Crystal record: Mo2Sn2PtS10 (P-3m1)

Mo2Sn2PtS10 was derived from Zr2Sn2PtS10 (P-3m1; itself made from SnS2 by substitution) by replacing Zr by Mo.

We optimised the atoms and lattice with plane-wave r2SCAN+rVV10 in our DFT code, keeping the symmetry. We then ran the hybrid HSE06 (our DFT code) on the result. For comparison we relaxed it with rVV10 (our DFT code).

Computing times, on virtual CPUs of a shared AMD EPYC server
Method | k-points | One run
r2SCAN+rVV10 (our DFT code) | 10×10×1 | 45 s on 2 CPUs
rVV10 (our DFT code) | 10×10×1 | 58 s on 1 CPU
TM (VASP) | 10×10×1 | not given
LAK (VASP) | 10×10×1 | not given
HSE06 (our DFT code) | 10×10×1 | 2.7 min on 8 CPUs
One run is the wall time to compute the 15-atom cell from scratch, at fixed geometry with those k-points, plus any analysis of its bands, orbitals and charges, which differs between methods.

A machine-learned potential finds that this structure, once disturbed, distorts and gains at least 47 meV per atom. The formation energy's elemental references include the S8 molecule. HSE06 tends to make a metal's bands too wide and its moments too large, so a GGA is often nearer to measurement. The spins were started parallel, and another order may lie lower.

data_Mo2Sn2PtS10
_symmetry_space_group_name_H-M 'P-3m1'
_symmetry_Int_Tables_number 164
_cell_length_a 3.49
_cell_length_b 3.49
_cell_length_c 28.631
_cell_angle_alpha 90
_cell_angle_beta 90
_cell_angle_gamma 120
loop_
_atom_site_label
_atom_site_fract_x
_atom_site_fract_y
_atom_site_fract_z
S1 0.6667 0.3333 0.1389
S2 0.3333 0.6667 0.044
S3 0.3333 0.6667 0.2378
S4 0.6667 0.3333 0.3393
S5 0.3333 0.6667 0.4457
Mo1 0 0 0.1883
Sn1 0 0 0.3925
Pt1 0 0 0

Property | r2SCAN+rVV10 | HSE06 | rVV10
Formation energy (eV/atom) | −0.580 | n/a | −0.504
Spin moment per atom (μB) | 0.02 | 0.02 | 0.01
Volume per atom (Å³) | 20.13 | n/a | 20.68
Bulk modulus (GPa) | n/a | n/a | 45

It has no band gap in r2SCAN+rVV10, and the states at the Fermi level are mainly Mo d. It has none in HSE06 either.

At 0 K, r2SCAN+rVV10 finds no imaginary vibration at the zone centre.